TlNiGaF6 (P-31c)

The starting structure is that of LiPdGaF6 (P-31c), with Pd replaced by Ni, and Li replaced by Tl.

VASP relaxed the atoms and the lattice in PBE+U, with PBE PAW potentials (F, Ni_pv, Ga_d, Tl_d), a 520 eV cutoff, Gaussian smearing of 0.05 eV, U = 6.2 eV on Ni d and 5×5×3 k-points along the computed cell's own vectors. r2SCAN was run once at that geometry, with no U, from the same starting spins. The spins are collinear and spin–orbit coupling is left out, so no moment has an orbital part. An atom's moment is the part within a sphere round it, so the atoms' moments needn't add up to the cell's. In a test, such moments on V to Ni lay typically 0.2 to 0.4 μB from measured ordered moments. In a test, a search of spin orders like the one below ended with antiparallel spins for three in four known antiferromagnets, and with parallel ones for seven in eight ferromagnets.

Computing times, on virtual CPUs of a shared Intel Xeon server
Method | k-points | Work | Runs | Total CPU time
PBE+U (VASP) | 5×5×3 | 1 cell of 18 atoms, relaxed | 4 | 81 min
r2SCAN (VASP) | 5×5×3 | 1 cell of 18 atoms, fixed geometry | 1 | 50 min
A total includes any relaxation, mostly from another method's geometry, and further runs for band edges, spin states, other properties or references, whose cells and meshes can differ.

The PBE+U formation energy is against the pure elements, each relaxed by the same method but with no U on Ni. It includes the fitted corrections of Wang et al. (2021) that the Materials Project uses: −0.462 eV for each F and −2.541 eV for each Ni. In a test on known compounds, such values lay typically 0.05 eV per atom from measured enthalpies, and over 0.18 in one case of ten. It doesn't show whether the crystal is stable against other compounds.

The crystal is trigonal (P-31c). Its 18-atom cell in JSON:
{"lattice_angstrom": [[5.6415, 0.0, 0.0], [-2.8208, 4.8857, 0.0], [0.0, 0.0, 8.9729]], "species": ["F", "F", "F", "F", "F", "F", "F", "F", "F", "F", "F", "F", "Ni", "Ni", "Ga", "Ga", "Tl", "Tl"], "fractional": [[0.1146, 0.3579, 0.3832], [0.8854, 0.2433, 0.8832], [0.7567, 0.6421, 0.8832], [0.3579, 0.1146, 0.8832], [0.6421, 0.8854, 0.1168], [0.6421, 0.7567, 0.3832], [0.2433, 0.8854, 0.3832], [0.2433, 0.3579, 0.1168], [0.3579, 0.2433, 0.6168], [0.1146, 0.7567, 0.1168], [0.8854, 0.6421, 0.6168], [0.7567, 0.1146, 0.6168], [0.0, 0.0, 0.0], [0.0, 0.0, 0.5], [0.3333, 0.6667, 0.25], [0.6667, 0.3333, 0.75], [0.6667, 0.3333, 0.25], [0.3333, 0.6667, 0.75]]}

Spin moments in μB, in the same order of atoms:
PBE+U: −0.02 0.02 0.02 0.02 0.02 −0.02 −0.02 0.02 −0.02 0.02 −0.02 −0.02 1.86 −1.86 0.00 0.00 0.00 0.00
r2SCAN: −0.02 0.02 0.02 0.02 0.02 −0.02 −0.02 0.02 −0.02 0.02 −0.02 −0.02 1.79 −1.79 0.00 0.00 0.00 0.00

Property | Method and value
Net spin moment of the 18-atom cell | PBE+U gives 0.00 μB, r2SCAN gives 0.00 μB
Formation energy | PBE+U gives −2.438 eV/atom
Volume | PBE+U gives 13.74 Å³ per atom

In PBE+U the state given has antiparallel spins that cancel, and a gap at the computed k-points. Its spins started with sizes of 3 μB on Ni. The crystal was first relaxed from a start with parallel spins, and one other pattern of signs was then tried at that geometry. That lay 1 meV per atom of Ni below the first state, so it was relaxed in its turn and is the one given. The first had parallel spins, with a net moment of 4.00 μB for this cell. So small a difference leaves the true order open. The relaxation kept the symmetry of the atoms and their starting spins. Any distortions of under 0.02 Å were then averaged out.